Relaxed structures: ZnO

In ZnO, a fraction x of the Zn atoms was replaced by Cu. Every composition used one cell of 8 atoms with 4 of these sites, and the atoms and the lattice relaxed.

ZnO (Fm-3m), relaxed in vdW-DF3-opt2 (Quantum ESPRESSO):
{"group": "Fm-3m", "cell": {"a": 4.293}, "sites": [["O", "4b", 0, 0, 0.5], ["Zn", "4a", 0, 0, 0]]}

ZnO (Fm-3m), relaxed in vdW-DF-C09 (SIESTA):
{"group": "Fm-3m", "cell": {"a": 4.25}, "sites": [["O", "4b", 0, 0, 0.5], ["Zn", "4a", 0, 0, 0]]}

Zn3CuO4 (Pm-3m), unstable to distortion according to a learned potential, relaxed in vdW-DF-C09 (SIESTA):
{"group": "Pm-3m", "cell": {"a": 4.234}, "sites": [["Cu", "1a", 0, 0, 0], ["O", "1b", 0.5, 0.5, 0.5], ["O", "3d", 0, 0, 0.5], ["Zn", "3c", 0, 0.5, 0.5]]}

ZnCuO2 (P4/mmm), relaxed in vdW-DF3-opt2 (Quantum ESPRESSO):
{"group": "P4/mmm", "cell": {"a": 3.009, "c": 4.238}, "sites": [["Cu", "1a", 0, 0, 0], ["O", "1b", 0, 0, 0.5], ["O", "1c", 0.5, 0.5, 0], ["Zn", "1d", 0.5, 0.5, 0.5]]}

ZnCuO2 (P4/mmm), relaxed in vdW-DF-C09 (SIESTA):
{"group": "P4/mmm", "cell": {"a": 2.987, "c": 4.215}, "sites": [["Cu", "1a", 0, 0, 0], ["O", "1b", 0, 0, 0.5], ["O", "1c", 0.5, 0.5, 0], ["Zn", "1d", 0.5, 0.5, 0.5]]}

ZnCu3O4 (Pm-3m), unstable to distortion according to a learned potential, relaxed in PBEsol (VASP):
{"group": "Pm-3m", "cell": {"a": 4.203}, "sites": [["Cu", "3d", 0, 0, 0.5], ["O", "1a", 0, 0, 0], ["O", "3c", 0, 0.5, 0.5], ["Zn", "1b", 0.5, 0.5, 0.5]]}

ZnCu3O4 (Pm-3m), unstable to distortion according to a learned potential, relaxed in vdW-DF-C09 (SIESTA):
{"group": "Pm-3m", "cell": {"a": 4.206}, "sites": [["Cu", "3d", 0, 0, 0.5], ["O", "1a", 0, 0, 0], ["O", "3c", 0, 0.5, 0.5], ["Zn", "1b", 0.5, 0.5, 0.5]]}

CuO (Fm-3m), relaxed in vdW-DF3-opt2 (Quantum ESPRESSO):
{"group": "Fm-3m", "cell": {"a": 4.205}, "sites": [["Cu", "4a", 0, 0, 0], ["O", "4b", 0, 0, 0.5]]}

CuO (Fm-3m), relaxed in vdW-DF-C09 (SIESTA):
{"group": "Fm-3m", "cell": {"a": 4.187}, "sites": [["Cu", "4a", 0, 0, 0], ["O", "4b", 0, 0, 0.5]]}
